Relaxed structures from a DFT study of Si on Mo's site in MoS2 (P63/mmc)

They can include metastable forms and reference structures, such as a clean host or a free molecule. Learned potentials proposed many of the starting structures, and made any amorphous part.

A periodic cell (Mo17S36Si, charge +2), relaxed in DD-RSH-CAM:
54
Lattice="9.5196 0 0 4.7598 8.2442 0 0 0 12.4361" pbc="T T T"
S 7.834 0.836 1.442
S 1.676 0.847 1.456
S 4.757 0.875 1.551
S 4.766 6.317 1.554
S 11.079 6.345 1.616
S 7.963 6.357 1.624
S 3.134 3.669 1.655
S 6.416 3.678 1.663
S 9.498 3.536 1.857
Si 9.505 1.437 2.712
Mo 3.236 1.804 3.116
Mo 6.267 1.811 3.1
Mo 6.303 7.289 3.076
Mo 12.718 7.26 3.076
Mo 4.762 4.539 3.153
Mo 9.523 7.343 3.156
Mo 11.117 4.631 3.259
Mo 7.944 4.679 3.307
S 8.059 1.057 4.436
S 1.452 1.054 4.454
S 4.766 0.916 4.691
S 3.174 3.644 4.707
S 6.351 3.633 4.708
S 4.756 6.412 4.655
S 11.164 6.515 4.703
S 7.875 6.556 4.709
S 9.496 3.887 4.842
S 3.173 1.834 7.761
S 6.346 1.833 7.759
S 9.522 1.838 7.762
S 4.761 4.585 7.758
S 7.94 4.586 7.76
S 11.1 4.586 7.757
S 6.347 7.337 7.76
S 9.518 7.339 7.761
S 12.696 7.335 7.758
Mo 1.592 0.927 9.289
Mo 4.765 0.929 9.287
Mo 7.942 0.928 9.286
Mo 3.178 3.677 9.28
Mo 6.354 3.675 9.279
Mo 9.526 3.678 9.285
Mo 4.767 6.423 9.282
Mo 7.94 6.425 9.283
Mo 11.112 6.423 9.28
S 3.174 1.845 10.816
S 6.348 1.844 10.813
S 9.519 1.841 10.816
S 4.759 4.585 10.811
S 7.932 4.588 10.814
S 11.108 4.59 10.815
S 6.346 7.332 10.814
S 9.522 7.333 10.815
S 12.693 7.331 10.81

A periodic cell (Mo17S36Si), relaxed in DD-RSH-CAM:
54
Lattice="9.5196 0 0 4.7598 8.2442 0 0 0 12.4361" pbc="T T T"
S 1.672 0.858 1.478
S 3.232 3.699 1.549
S 9.513 3.77 1.481
S 7.992 6.447 1.501
S 4.828 0.926 1.6
S 6.37 3.627 1.625
S 4.736 6.451 1.626
S 11.148 6.469 1.601
S 8.084 1.001 1.887
Si 9.893 2.048 2.816
Mo 3.219 1.87 3.072
Mo 4.783 4.592 3.133
Mo 11.161 4.599 3.072
Mo 7.9 4.686 3.076
Mo 6.42 7.244 3.074
Mo 9.512 7.325 3.13
Mo 6.29 1.817 3.248
Mo 12.648 7.284 3.252
S 1.463 0.923 4.463
S 9.465 3.556 4.465
S 3.176 3.666 4.638
S 4.663 0.906 4.696
S 6.384 3.697 4.679
S 11.044 6.331 4.696
S 4.806 6.426 4.679
S 7.952 6.425 4.693
S 7.766 0.816 4.826
S 3.176 1.837 7.787
S 6.351 1.838 7.785
S 9.528 1.837 7.787
S 4.766 4.584 7.788
S 7.943 4.583 7.788
S 11.112 4.581 7.787
S 6.353 7.336 7.789
S 9.528 7.335 7.787
S 12.699 7.33 7.786
Mo 1.595 0.924 9.325
Mo 4.769 0.925 9.321
Mo 7.941 0.923 9.317
Mo 3.183 3.671 9.322
Mo 6.356 3.67 9.322
Mo 9.529 3.67 9.325
Mo 4.769 6.419 9.322
Mo 7.944 6.42 9.321
Mo 11.117 6.419 9.32
S 3.183 1.838 10.856
S 6.356 1.834 10.857
S 9.523 1.834 10.856
S 4.769 4.585 10.857
S 7.938 4.584 10.854
S 11.116 4.586 10.856
S 6.352 7.331 10.855
S 9.53 7.334 10.854
S 12.699 7.336 10.857
